Triclinic YScGeSiO7 from first principles

This crystal was built from Y2GeSiO7 (Cm; itself made from Y2Si2O7 by substitution) by replacing 50% of the Y by Sc in an ordered pattern.

Method
We optimised the atoms and lattice with plane-wave PBE in VASP. We then ran G0W0@PBE (VASP) on the result. For comparison we relaxed it with the machine-learned potential SevenNet-0+D3(BJ).

Computing times, on virtual CPUs of a shared server
Method | k-points | One run
PBE (VASP) | 5×5×5 | 3.7 min on 4 CPUs
r2SCAN (VASP) | 5×5×5 | 5 min on 12 CPUs
HSE06 (VASP) | 3×3×3 | 7.7 min on 16 CPUs
G0W0@PBE (VASP) | 2×2×3 | 26 min on 16 CPUs
SevenNet-0+D3(BJ) | n/a | under 1 s on 1 CPU
One run is the wall time to compute the 11-atom cell from scratch, at fixed geometry with those k-points, plus any analysis of its bands, orbitals and charges, which differs between methods.

The G0W0@PBE gap is rough, as its k-mesh is coarse.

Structure
The crystal is triclinic (P1). Its primitive cell in extended XYZ format, in Å:
11
Lattice="0.6962 -3.3066 -4.4086 0.7335 -3.3506 4.4474 -4.8395 -0.0222 -0.0199" pbc="T T T"
O -0.72 -1.46 1.492
O -2.609 -5.279 1.397
O -2.759 -4.975 -1.286
O -0.616 -1.731 -1.393
O -1.665 -3.29 4.009
O -3.022 -2.609 0.051
O -0.539 -4.048 0.067
Si -1.735 -5.182 0
Ge -1.667 -1.499 0.007
Sc -4.103 -3.343 -1.633
Y 0.699 -3.342 1.822

Properties
Property | Method and value
Band gap (eV) | PBE gives 4.51, G0W0@PBE gives 6.57
Formation energy (eV/atom) | PBE gives −2.895, SevenNet-0+D3(BJ) gives −2.986
Volume per atom (Å³) | PBE gives 12.98, SevenNet-0+D3(BJ) gives 12.76
Bulk modulus (GPa) | SevenNet-0+D3(BJ) gives 127
Harmonic-mean electron mass (m_e) | PBE gives 0.543

In PBE the gap is direct; the valence edge is mainly O p.

Stability
At 0 K, SevenNet-0+D3(BJ) finds no imaginary vibration in a supercell of 22 atoms.